Relaxed structures: C6H3Cl2NO2

Hydrostatic pressure was applied to C6H3Cl2NO2. The atoms and the lattice relaxed at each pressure.

C6H3Cl2NO2 (P21/m), relaxed in r2SCAN+D3(BJ):
{"group": "P2_1/m", "cell": {"a": 3.791, "b": 13.614, "c": 6.797, "beta": 95.3}, "sites": [["C", "2e", 0.1586, 0.75, 0.7447], ["C", "2e", 0.4424, 0.75, 0.3866], ["C", "4f", 0.2316, 0.662, 0.6525], ["C", "4f", 0.3742, 0.6602, 0.4717], ["Cl", "4f", 0.1429, 0.5525, 0.7655], ["H", "2e", 0.0396, 0.75, 0.8832], ["H", "4f", 0.4326, 0.5923, 0.3994], ["N", "2e", 0.3966, 0.25, 0.8012], ["O", "4f", 0.3318, 0.1706, 0.8746]]}

C6H3Cl2NO2 (P21/m), relaxed in rVV10:
{"group": "P2_1/m", "cell": {"a": 3.78, "b": 13.53, "c": 6.791, "beta": 95.28}, "sites": [["C", "2e", 0.1577, 0.75, 0.7458], ["C", "2e", 0.4412, 0.75, 0.3843], ["C", "4f", 0.2307, 0.6609, 0.6528], ["C", "4f", 0.3729, 0.6591, 0.4704], ["Cl", "4f", 0.1443, 0.5497, 0.768], ["H", "2e", 0.0382, 0.75, 0.8855], ["H", "4f", 0.4313, 0.5903, 0.3974], ["N", "2e", 0.3968, 0.25, 0.8053], ["O", "4f", 0.3305, 0.1689, 0.8805]]}

C6H3Cl2NO2 (P21/m), relaxed in HSE06+D3(BJ):
{"group": "P2_1/m", "cell": {"a": 3.856, "b": 13.66, "c": 6.897, "beta": 93.77}, "sites": [["C", "2e", 0.157, 0.75, 0.7407], ["C", "2e", 0.4451, 0.75, 0.3875], ["C", "4f", 0.2312, 0.6625, 0.65], ["C", "4f", 0.376, 0.6609, 0.4717], ["Cl", "4f", 0.1425, 0.5538, 0.7614], ["H", "2e", 0.0375, 0.75, 0.878], ["H", "4f", 0.4351, 0.5932, 0.4], ["N", "2e", 0.3944, 0.25, 0.7986], ["O", "4f", 0.3306, 0.1715, 0.8706]]}

C6H3Cl2NO2 (P21/m), at 2 GPa, relaxed in r2SCAN+D3(BJ):
{"group": "P2_1/m", "cell": {"a": 3.593, "b": 13.222, "c": 6.607, "beta": 96.81}, "sites": [["C", "2e", 0.1578, 0.75, 0.751], ["C", "2e", 0.4423, 0.75, 0.384], ["C", "4f", 0.231, 0.6595, 0.6566], ["C", "4f", 0.3741, 0.6576, 0.4711], ["Cl", "4f", 0.1411, 0.5472, 0.7728], ["H", "2e", 0.0342, 0.75, 0.8919], ["H", "4f", 0.4338, 0.5878, 0.3966], ["N", "2e", 0.3947, 0.25, 0.8074], ["O", "4f", 0.328, 0.1683, 0.883]]}

C6H3Cl2NO2 (P21/m), at 2 GPa, relaxed in rVV10:
{"group": "P2_1/m", "cell": {"a": 3.597, "b": 13.201, "c": 6.635, "beta": 96.62}, "sites": [["C", "2e", 0.1546, 0.75, 0.7509], ["C", "2e", 0.4383, 0.75, 0.3819], ["C", "4f", 0.2277, 0.6588, 0.6562], ["C", "4f", 0.3703, 0.6569, 0.4699], ["Cl", "4f", 0.1411, 0.5453, 0.7744], ["H", "2e", 0.0308, 0.75, 0.8925], ["H", "4f", 0.4298, 0.5865, 0.395], ["N", "2e", 0.3985, 0.25, 0.8104], ["O", "4f", 0.3309, 0.1669, 0.8876]]}

C6H3Cl2NO2 (P21/m), at 2 GPa, relaxed in HSE06+D3(BJ):
{"group": "P2_1/m", "cell": {"a": 3.619, "b": 13.206, "c": 6.657, "beta": 95.93}, "sites": [["C", "2e", 0.1551, 0.75, 0.7487], ["C", "2e", 0.4414, 0.75, 0.3845], ["C", "4f", 0.229, 0.6595, 0.6554], ["C", "4f", 0.3731, 0.6578, 0.4712], ["Cl", "4f", 0.1407, 0.5476, 0.7708], ["H", "2e", 0.0315, 0.75, 0.8891], ["H", "4f", 0.4328, 0.588, 0.3969], ["N", "2e", 0.397, 0.25, 0.8062], ["O", "4f", 0.332, 0.169, 0.8808]]}

C6H3Cl2NO2 (P21/m), at 4 GPa, relaxed in r2SCAN+D3(BJ):
{"group": "P2_1/m", "cell": {"a": 3.487, "b": 13.018, "c": 6.502, "beta": 97.64}, "sites": [["C", "2e", 0.1572, 0.75, 0.7525], ["C", "2e", 0.4433, 0.75, 0.3812], ["C", "4f", 0.2309, 0.6582, 0.6572], ["C", "4f", 0.3751, 0.6562, 0.4693], ["Cl", "4f", 0.14, 0.5446, 0.7754], ["H", "2e", 0.03, 0.75, 0.8945], ["H", "4f", 0.4363, 0.5855, 0.3938], ["N", "2e", 0.392, 0.25, 0.8118], ["O", "4f", 0.3241, 0.1671, 0.8886]]}

C6H3Cl2NO2 (P21/m), at 4 GPa, relaxed in rVV10:
{"group": "P2_1/m", "cell": {"a": 3.496, "b": 13.019, "c": 6.538, "beta": 97.43}, "sites": [["C", "2e", 0.1545, 0.75, 0.7522], ["C", "2e", 0.4398, 0.75, 0.3794], ["C", "4f", 0.2281, 0.6576, 0.6567], ["C", "4f", 0.3719, 0.6556, 0.4683], ["Cl", "4f", 0.1404, 0.543, 0.7767], ["H", "2e", 0.0273, 0.75, 0.8946], ["H", "4f", 0.4327, 0.5844, 0.3925], ["N", "2e", 0.3956, 0.25, 0.8142], ["O", "4f", 0.3268, 0.1658, 0.8925]]}

C6H3Cl2NO2 (P21/m), at 4 GPa, relaxed in HSE06+D3(BJ):
{"group": "P2_1/m", "cell": {"a": 3.497, "b": 12.982, "c": 6.545, "beta": 96.81}, "sites": [["C", "2e", 0.1537, 0.75, 0.7505], ["C", "2e", 0.4416, 0.75, 0.3813], ["C", "4f", 0.2282, 0.6581, 0.6562], ["C", "4f", 0.3734, 0.6562, 0.4692], ["Cl", "4f", 0.1382, 0.5446, 0.7736], ["H", "2e", 0.0265, 0.75, 0.8922], ["H", "4f", 0.4343, 0.5854, 0.3937], ["N", "2e", 0.396, 0.25, 0.8115], ["O", "4f", 0.33, 0.1676, 0.8875]]}

C6H3Cl2NO2 (P21/m), at 6 GPa, relaxed in r2SCAN+D3(BJ):
{"group": "P2_1/m", "cell": {"a": 3.411, "b": 12.874, "c": 6.431, "beta": 98.21}, "sites": [["C", "2e", 0.1578, 0.75, 0.754], ["C", "2e", 0.4453, 0.75, 0.3797], ["C", "4f", 0.232, 0.6572, 0.6581], ["C", "4f", 0.3772, 0.6551, 0.4685], ["Cl", "4f", 0.1398, 0.5428, 0.7775], ["H", "2e", 0.0277, 0.75, 0.8965], ["H", "4f", 0.4396, 0.5838, 0.3923], ["N", "2e", 0.3893, 0.25, 0.8143], ["O", "4f", 0.3206, 0.1662, 0.892]]}

C6H3Cl2NO2 (P21/m), at 6 GPa, relaxed in rVV10:
{"group": "P2_1/m", "cell": {"a": 3.424, "b": 12.889, "c": 6.463, "beta": 98.09}, "sites": [["C", "2e", 0.1552, 0.75, 0.7531], ["C", "2e", 0.4425, 0.75, 0.3778], ["C", "4f", 0.2294, 0.6568, 0.6571], ["C", "4f", 0.3744, 0.6547, 0.4672], ["Cl", "4f", 0.1405, 0.5415, 0.7784], ["H", "2e", 0.0249, 0.75, 0.896], ["H", "4f", 0.4366, 0.5829, 0.3908], ["N", "2e", 0.3918, 0.25, 0.8166], ["O", "4f", 0.3221, 0.165, 0.8958]]}

C6H3Cl2NO2 (P21/m), at 6 GPa, relaxed in HSE06+D3(BJ):
{"group": "P2_1/m", "cell": {"a": 3.414, "b": 12.833, "c": 6.463, "beta": 97.53}, "sites": [["C", "2e", 0.155, 0.75, 0.7524], ["C", "2e", 0.4442, 0.75, 0.3801], ["C", "4f", 0.2299, 0.6571, 0.6574], ["C", "4f", 0.3761, 0.6552, 0.4687], ["Cl", "4f", 0.1384, 0.5427, 0.7762], ["H", "2e", 0.0246, 0.75, 0.8948], ["H", "4f", 0.4381, 0.5837, 0.3924], ["N", "2e", 0.3926, 0.25, 0.8141], ["O", "4f", 0.3258, 0.1667, 0.891]]}
